Relaxed structures: Au4Ga7Al

One point defect at a time was put into Au4Ga7Al: Ga vacancy (site 2 of 5); Ga-on-Au antisite (next to 8 Ga); Au vacancy (next to 2 Al and 6 Ga). The perfect cell has 24 atoms. Its lattice was held, and the atoms relaxed.

A neutral Ga vacancy (site 2 of 5) in Au4Ga7Al (Amm2), 24-atom cell, relaxed in PBEsol (VASP):
23
Lattice="8.4985 0 0 0 -8.5838 0 -4.2493 4.2919 -6.1309" pbc="T T T"
Au 0 4.229 -6.122
Ga 0 -2.152 -4.717
Ga -2.137 -4.29 -4.572
Ga 2.137 -4.29 -4.572
Ga 4.249 -2.12 -4.611
Ga -2.126 -0.006 -4.597
Ga 2.126 -0.006 -4.597
Ga 0 2.085 -4.602
Ga 4.249 2.147 -4.514
Au -2.101 -2.153 -3.057
Au 2.101 -2.153 -3.057
Au 2.112 -6.415 -3.023
Au 6.387 -6.415 -3.023
Ga 4.249 -2.171 -1.565
Ga 0 -6.427 -1.476
Al 2.142 -4.306 -1.547
Al 6.356 -4.306 -1.547
Ga 0 -2.126 -1.527
Ga 2.175 0.044 -1.546
Ga 6.324 0.044 -1.546
Au 4.249 -4.317 -0.077
Au 0 -4.248 -0.03
Au 0 -0.011 0.001

A neutral Ga-on-Au antisite (next to 8 Ga) in Au4Ga7Al (Amm2), 24-atom cell, relaxed in PBEsol (VASP):
{"group": "Imm2", "cell": {"a": 8.499, "b": 8.584, "c": 12.262}, "sites": [["Al", "4c", 0.2497, 0, 0.6255], ["Au", "2a", 0, 0, 0.5039], ["Au", "2b", 0, 0.5, 0.0031], ["Au", "2b", 0, 0.5, 0.5009], ["Au", "8e", 0.2493, 0.2518, 0.2484], ["Ga", "2a", 0, 0, 0.9977], ["Ga", "4c", 0.2469, 0.5, 0.3724], ["Ga", "4c", 0.2483, 0.5, 0.6275], ["Ga", "4c", 0.2485, 0, 0.3757], ["Ga", "4d", 0, 0.2478, 0.3767], ["Ga", "4d", 0, 0.2491, 0.6243], ["Ga", "4d", 0, 0.251, 0.1246], ["Ga", "4d", 0, 0.2549, 0.8738]]}

A neutral Au vacancy (next to 2 Al and 6 Ga) in Au4Ga7Al (Amm2), 24-atom cell, relaxed in PBEsol (VASP):
{"group": "Imm2", "cell": {"a": 8.499, "b": 8.584, "c": 12.262}, "sites": [["Al", "4c", 0.2437, 0, 0.6206], ["Au", "2a", 0, 0, 0.0022], ["Au", "2b", 0, 0.5, 0.0017], ["Au", "2b", 0, 0.5, 0.5019], ["Au", "8e", 0.2484, 0.2469, 0.7476], ["Ga", "4c", 0.2311, 0, 0.3841], ["Ga", "4c", 0.246, 0.5, 0.6282], ["Ga", "4c", 0.2488, 0.5, 0.3747], ["Ga", "4d", 0, 0.2205, 0.6098], ["Ga", "4d", 0, 0.2304, 0.384], ["Ga", "4d", 0, 0.2499, 0.1248], ["Ga", "4d", 0, 0.2513, 0.8745]]}
